Relaxed structures: TiIrBr6

Sheets with different numbers of (001) layers were taken from layered TiIrBr6, stacked as in the bulk. Indices refer to the conventional cell of the ordered crystal (C2). Each sheet stands free in vacuum, and its atoms and in-plane lattice relaxed.

TiIrBr6 (C2), spin-polarized, relaxed in LDA (SIESTA):
{"group": "C2", "cell": {"a": 6.183, "b": 10.656, "c": 6.297, "beta": 108.36}, "sites": [["Br", "4c", 0.2401, 0.9972, 0.2463], ["Br", "4c", 0.2429, 0.6708, 0.244], ["Br", "4c", 0.248, 0.8317, 0.7567], ["Ir", "2a", 0, 0.8338, 0], ["Ti", "2a", 0, 0.1668, 0]]}

A sheet of TiIrBr6 (C2), 1 layer, spin-polarized, relaxed in PBE+D3(BJ) (VASP):
8
Lattice="6.4222 -0.0248 0 -3.1896 5.5742 0 0 0 15.962" pbc="T T F"
Br 0.434 0.835 6.517
Br 3.887 2.721 6.517
Br 0.527 4.769 6.517
Ir 4.82 0.908 7.981
Ti -1.588 4.641 7.981
Br 2.784 0.826 9.445
Br -0.655 2.738 9.445
Br 2.721 4.76 9.445

A sheet of TiIrBr6 (C2), 1 layer, spin-polarized, relaxed in LDA (SIESTA):
8
Lattice="6.1556 -0.0238 0 -3.0572 5.3428 0 0 0 15.962" pbc="T T F"
Br 0.473 0.875 6.52
Br 3.632 2.62 6.52
Br 0.542 4.483 6.52
Ir 4.62 0.871 7.981
Ti -1.522 4.448 7.981
Br 2.611 0.867 9.442
Br -0.534 2.636 9.442
Br 2.57 4.476 9.442
